Relaxed structures: UV2

In UV2, one U atom in 8 was replaced by La or Lu. All runs used one cell of 24 atoms, in which the atoms and the lattice relaxed.

UV2 (Fd-3m), relaxed in r2SCAN+rVV10:
{"group": "Fd-3m", "origin": 2, "cell": {"a": 7.239}, "sites": [["U", "8a", 0.125, 0.125, 0.125], ["V", "16d", 0, 0, 0.5]]}

La substituting for U in UV2 (Fd-3m), 1 in 8, relaxed in r2SCAN:
{"group": "P-43m", "cell": {"a": 7.325}, "sites": [["La", "1b", 0.5, 0.5, 0.5], ["U", "3d", 0, 0, 0.5], ["U", "4e", 0.2454, 0.2454, 0.7546], ["V", "4e", 0.1237, 0.1237, 0.1237], ["V", "12i", 0.1179, 0.3719, 0.3719]]}

La substituting for U in UV2 (Fd-3m), 1 in 8, relaxed in PBEsol:
{"group": "P-43m", "cell": {"a": 7.252}, "sites": [["La", "1b", 0.5, 0.5, 0.5], ["U", "3d", 0, 0, 0.5], ["U", "4e", 0.2453, 0.2453, 0.7547], ["V", "4e", 0.1239, 0.1239, 0.1239], ["V", "12i", 0.1187, 0.3721, 0.3721]]}

La substituting for U in UV2 (Fd-3m), 1 in 8, relaxed in PBEsol+SOC:
{"group": "P-43m", "cell": {"a": 7.261}, "sites": [["La", "1b", 0.5, 0.5, 0.5], ["U", "3d", 0, 0, 0.5], ["U", "4e", 0.2465, 0.2465, 0.7535], ["V", "4e", 0.1239, 0.1239, 0.1239], ["V", "12i", 0.1185, 0.3718, 0.3718]]}

La substituting for U in UV2 (Fd-3m), 1 in 8, relaxed in r2SCAN+rVV10:
{"group": "P-43m", "cell": {"a": 7.296}, "sites": [["La", "1b", 0.5, 0.5, 0.5], ["U", "3d", 0, 0, 0.5], ["U", "4e", 0.2455, 0.2455, 0.7545], ["V", "4e", 0.1238, 0.1238, 0.1238], ["V", "12i", 0.1184, 0.3721, 0.3721]]}

La substituting for U in UV2 (Fd-3m), 1 in 8, relaxed in HSE06:
{"group": "P-43m", "cell": {"a": 7.289}, "sites": [["La", "1b", 0.5, 0.5, 0.5], ["U", "3d", 0, 0, 0.5], ["U", "4e", 0.2456, 0.2456, 0.7544], ["V", "4e", 0.124, 0.124, 0.124], ["V", "12i", 0.1166, 0.3726, 0.3726]]}

Lu substituting for U in UV2 (Fd-3m), 1 in 8, relaxed in r2SCAN:
{"group": "P-43m", "cell": {"a": 7.297}, "sites": [["Lu", "1b", 0.5, 0.5, 0.5], ["U", "3d", 0, 0, 0.5], ["U", "4e", 0.2452, 0.2452, 0.7548], ["V", "4e", 0.1254, 0.1254, 0.1254], ["V", "12i", 0.1222, 0.3754, 0.3754]]}

Lu substituting for U in UV2 (Fd-3m), 1 in 8, relaxed in PBEsol:
{"group": "P-43m", "cell": {"a": 7.227}, "sites": [["Lu", "1b", 0.5, 0.5, 0.5], ["U", "3d", 0, 0, 0.5], ["U", "4e", 0.2445, 0.2445, 0.7555], ["V", "4e", 0.1254, 0.1254, 0.1254], ["V", "12i", 0.1229, 0.3754, 0.3754]]}

Lu substituting for U in UV2 (Fd-3m), 1 in 8, relaxed in PBEsol+SOC:
{"group": "P-43m", "cell": {"a": 7.235}, "sites": [["Lu", "1b", 0.5, 0.5, 0.5], ["U", "3d", 0, 0, 0.5], ["U", "4e", 0.2456, 0.2456, 0.7544], ["V", "4e", 0.1253, 0.1253, 0.1253], ["V", "12i", 0.1228, 0.3752, 0.3752]]}

Lu substituting for U in UV2 (Fd-3m), 1 in 8, relaxed in r2SCAN+rVV10:
{"group": "P-43m", "cell": {"a": 7.269}, "sites": [["Lu", "1b", 0.5, 0.5, 0.5], ["U", "3d", 0, 0, 0.5], ["U", "4e", 0.2453, 0.2453, 0.7547], ["V", "4e", 0.1254, 0.1254, 0.1254], ["V", "12i", 0.1225, 0.3755, 0.3755]]}

Lu substituting for U in UV2 (Fd-3m), 1 in 8, relaxed in HSE06:
{"group": "P-43m", "cell": {"a": 7.262}, "sites": [["Lu", "1b", 0.5, 0.5, 0.5], ["U", "3d", 0, 0, 0.5], ["U", "4e", 0.2463, 0.2463, 0.7537], ["V", "4e", 0.1259, 0.1259, 0.1259], ["V", "12i", 0.1205, 0.376, 0.376]]}
